Relaxed structures: TaTiRe2

Biaxial strain was applied to TaTiRe2 in the (001) plane. Positive strain is tensile. Indices refer to the conventional cell of the ordered crystal (P2/m). The atoms and the rest of the lattice relaxed, so that the only stress is the imposed one.

TaTiRe2 (P2/m), -0.5% biaxial strain in the (001) plane, relaxed in PBE (VASP):
{"group": "P2/m", "cell": {"a": 2.769, "b": 4.357, "c": 5.273, "beta": 98.6}, "sites": [["Re", "2m", 0.2538, 0, 0.2569], ["Ta", "1e", 0.5, 0.5, 0], ["Ti", "1f", 0, 0.5, 0.5]]}

TaTiRe2 (P2/m), -1% biaxial strain in the (001) plane, relaxed in PBE (VASP):
{"group": "P2/m", "cell": {"a": 2.755, "b": 4.335, "c": 5.3, "beta": 98.46}, "sites": [["Re", "2m", 0.2536, 0, 0.2572], ["Ta", "1e", 0.5, 0.5, 0], ["Ti", "1f", 0, 0.5, 0.5]]}

TaTiRe2 (P2/m), -1.5% biaxial strain in the (001) plane, relaxed in PBE (VASP):
{"group": "P2/m", "cell": {"a": 2.741, "b": 4.313, "c": 5.328, "beta": 98.32}, "sites": [["Re", "2m", 0.2532, 0, 0.2574], ["Ta", "1e", 0.5, 0.5, 0], ["Ti", "1f", 0, 0.5, 0.5]]}

TaTiRe2 (P2/m), -1.5% biaxial strain in the (001) plane, other dimensions held, relaxed in PBE (VASP):
{"group": "P2/m", "cell": {"a": 2.741, "b": 4.313, "c": 5.246, "beta": 98.61}, "sites": [["Re", "2m", 0.2528, 0, 0.257], ["Ta", "1e", 0.5, 0.5, 0], ["Ti", "1f", 0, 0.5, 0.5]]}
